Computed properties of SnGe7Si4 (Pm)

The starting structure is that of Ge (Fd-3m), with 1/3 of the Ge replaced by Si and 1/12 of the Ge replaced by Sn in one ordered arrangement.

The geometry is from r2SCAN (VASP, 500 eV cutoff) under symmetry constraints. Values from PBEsol (GPAW) and the machine-learned potential PET-OMAD-S follow a separate relaxation.

Computing times, on virtual CPUs of a shared Intel Xeon server
Method | k-points | One run
r2SCAN (VASP) | 4×6×3 | not given
r2SCAN (GPAW) | 4×6×3 | 9 min on 8 CPUs
PBEsol (GPAW) | 4×6×3 | 3.3 min on 2 CPUs
rSCAN (GPAW) | 4×6×3 | 8.7 min on 8 CPUs
HSE06 (VASP) | 2×3×2 | not given
PET-OMAD-S | n/a | under 1 s on 1 CPU
One run is the wall time to compute the 12-atom cell from scratch, at fixed geometry with those k-points, plus any analysis of its bands, orbitals and charges, which differs between methods. Semilocal runs correct the energies, forces and stresses of HSE06 (VASP) for a coarse k-mesh, and a single run's time leaves them out.

The hardness isn't simulated, but is estimated as 0.151 times the shear modulus, by Teter's empirical rule. In tests on known covalent crystals, that was typically within 20% of the measured hardness, and at times 50% off. It leaves out the hardening of real samples by alloying, dopants and other defects.

Property | r2SCAN | PBEsol | PET-OMAD-S
Formation energy (eV/atom) | 0.045 | 0.043 | 0.037
Bulk modulus (GPa) | n/a | 74 | 68
Vickers hardness estimate (GPa) | n/a | 7.4 | 5.8
Shear modulus (GPa) | n/a | 49 | 39

At 0 K, PET-OMAD-S finds no imaginary vibration in a supercell of 48 atoms. In r2SCAN it is unstable against its elements.

The crystal is monoclinic (Pm). Its primitive cell in extended XYZ format, in Å:
12
Lattice="6.9335 0 -0.0009 0 -4.005 0 0.0012 0 -9.8067" pbc="T T T"
Si 1.16 -2.002 -0.829
Si 3.435 -2.002 -0.15
Si 0.017 0 -7.368
Si 1.136 -2.002 -3.183
Ge 0.042 0 -9.795
Ge 4.62 0 -0.856
Ge 4.637 0 -3.312
Ge 5.833 -2.002 -4.095
Ge 5.905 -2.002 -6.552
Ge 2.252 0 -3.984
Ge 2.182 0 -6.43
Sn 3.456 -2.002 -7.387